Computed properties of Zr8SeS3 (Imm2)

Zr8SeS3 was modelled from Zr2S (P63/mmc) by replacing 25% of the S by Se in an ordered pattern.

The geometry is from r2SCAN (500 eV cutoff) under symmetry constraints. Values from the hybrid HSEsol and PBEsol follow a separate relaxation.

Computing times, on virtual CPUs of a shared AMD EPYC server
Method | k-points | One run
r2SCAN | 9×9×9 | 4.5 min on 2 CPUs
PBEsol | 9×9×9 | 5.2 min on 1 CPU
r2SCAN (second run) | 9×9×9 | 3.3 min on 2 CPUs
HSEsol | 9×9×9 | 3.2 min on 16 CPUs
One run is the wall time to compute the 12-atom cell from scratch, at fixed geometry with those k-points, plus any analysis of its bands, orbitals and charges, which differs between methods.

The formation energy's elemental references include the S8 molecule. HSEsol tends to make a metal's bands too wide and its moments too large, so a GGA is often nearer to measurement. HSEsol is HSE06's screened hybrid on PBEsol in place of PBE. The density of states is a broadened average over interpolated bands, and can be 20% or more from the value at the Fermi level itself.

{"space_group": "Imm2 (No. 44)", "abc_angstrom": [3.46, 24.041, 6.005], "angles": [90, 90, 90], "sites": [["Se", "2b", 0.5, 0, 0.4984], ["S", "2a", 0, 0, 0.0018], ["S", "4d", 0, 0.2502, 0.9997], ["Zr", "4d", 0, 0.4251, 0.3393], ["Zr", "4d", 0, 0.0768, 0.3273], ["Zr", "4d", 0, 0.3224, 0.6662], ["Zr", "4d", 0, 0.1765, 0.6674]]}

Property | r2SCAN | HSEsol | PBEsol
Formation energy (eV/atom) | −1.189 | n/a | −1.099
Volume per atom (Å³) | 20.81 | 20.06 | 20.09
Bulk modulus (GPa) | n/a | n/a | 125
Density of states within 0.4 eV of E_F (states/eV per atom) | 0.51 | 0.36 | 0.61
Shear modulus (GPa) | n/a | n/a | 62
Debye temperature from elasticity (K) | n/a | n/a | 385

It has no band gap in r2SCAN, and the states at the Fermi level are mainly Zr d. It has none in HSEsol either.

At 0 K, r2SCAN finds no imaginary vibration at the zone centre. Its r2SCAN energy of mixing from Zr2S and Zr2Se in the P63/mmc structure is +6 meV/atom.